Computed properties of Ni3SeS (R3)

Ni3SeS was built from Ni3S2 (R32) by making a 1 + 1 superlattice of S and Se (0001) planes.

PBEsol: plane-wave DFT (VASP), gave the structure
PET-OMat-S: machine-learned potential, relaxed for itself
LDA: plane-wave DFT (GPAW), relaxed for itself

Computing times, on virtual CPUs of a shared server
Method | k-points | One run
PBEsol (VASP) | 10×10×10 | not given
LDA (GPAW) | 10×10×10 | 2.3 min on 4 CPUs
r2SCAN (GPAW) | 10×10×10 | 3.6 min on 8 CPUs
PET-OMat-S | n/a | under 1 s on 1 CPU
One run is the wall time to compute the 5-atom cell from scratch, at fixed geometry with those k-points, plus any analysis of its bands, orbitals and charges, which differs between methods.

The density of states is a broadened average over interpolated bands, and can be 20% or more from the value at the Fermi level itself. The properties listed below are for a state with no moment on Ni. The formation energy's elemental references include the S8 molecule. The k-mesh alone can make changes of about 3% in the density of states, so its trend here is hardly resolved.

The crystal is trigonal (R3). Its primitive cell in extended XYZ format, in Å:
5
Lattice="-2.8964 1.6722 2.3455 2.8964 1.6722 2.3455 0 3.3444 -2.3455" pbc="T T T"
Se 0 3.344 -0.671
S 0 3.344 2.911
Ni 0.653 4.646 1.208
Ni -1.454 3.259 1.208
Ni 0.801 2.128 1.208

At 0 K, PET-OMat-S finds no imaginary vibration in a supercell of 40 atoms.

Method | Formation energy (eV/atom) | Volume per atom (Å³) | Bulk modulus (GPa) | Density of states within 0.4 eV of E_F (states/eV per atom)
PBEsol | −0.388 | 13.63 | n/a | 0.47
PET-OMat-S | −0.307 | 14.21 | 117 | n/a
LDA | −0.439 | 13.22 | n/a | 0.43

It has no band gap in PBEsol, and the states at the Fermi level are mainly Ni d.